Relaxed structures: InGaAlAs3

Films of InGaAlAs3 with (11-20) faces were cut to different thicknesses. Each has the bulk's composition, and bare surfaces. Indices refer to the conventional cell of the ordered crystal (P3m1). The in-plane lattice was held at the bulk's, and all atoms relaxed.

The (11-20) surface of InGaAlAs3 (P3m1), 4.2 Å film, relaxed in PBE (GPAW):
12
Lattice="10.2199 0 0 0 7.2112 0 0 0 15.0811" pbc="T T F"
As 9.948 3.758 6.108
As 6.716 1.365 6.337
As 3.383 6.24 6.292
Al 7.778 3.41 7.224
In 0.935 5.823 7.243
Ga 4.454 1.038 7.286
In 0.935 2.217 7.838
Ga 4.454 4.643 7.795
Al 7.778 7.016 7.857
As 6.716 4.97 8.744
As 3.383 2.635 8.789
As 9.948 0.152 8.973

The (11-20) surface of InGaAlAs3 (P3m1), 6.2 Å film, relaxed in PBE (GPAW):
18
Lattice="10.2199 0 0 0 7.2112 0 0 0 17.1621" pbc="T T F"
As 10.071 3.518 6.121
As 3.578 6.021 6.309
As 6.826 1.213 6.35
In 0.966 5.818 6.764
Al 7.765 3.416 6.949
Ga 4.441 1.041 6.961
As 9.972 0.125 8.581
Al 7.472 0.225 8.581
In 0.629 2.631 8.581
As 3.345 2.621 8.581
Ga 4.19 5.041 8.581
As 6.742 4.993 8.581
Ga 4.441 1.041 10.201
Al 7.765 3.416 10.213
In 0.966 5.818 10.399
As 6.826 1.213 10.812
As 3.578 6.021 10.853
As 10.071 3.518 11.042

The (11-20) surface of InGaAlAs3 (P3m1), 8.3 Å film, relaxed in PBE (GPAW):
24
Lattice="10.2199 0 0 0 7.2112 0 0 0 19.2432" pbc="T T F"
As 10.045 3.544 6.043
As 3.578 6.019 6.31
As 6.839 1.206 6.36
In 0.99 5.761 6.868
Al 7.801 3.376 7.048
Ga 4.49 0.987 7.079
In 0.734 2.525 8.352
Al 7.534 0.133 8.493
Ga 4.236 4.944 8.482
As 10.014 0.076 8.638
As 3.405 2.549 8.651
As 6.762 4.937 8.651
As 6.762 1.331 10.592
As 10.014 3.681 10.605
As 3.405 6.155 10.592
Ga 4.236 1.338 10.761
Al 7.534 3.738 10.75
In 0.734 6.131 10.891
Ga 4.49 4.592 12.165
Al 7.801 6.981 12.195
In 0.99 2.156 12.375
As 3.578 2.413 12.933
As 6.839 4.812 12.883
As 10.045 7.149 13.201
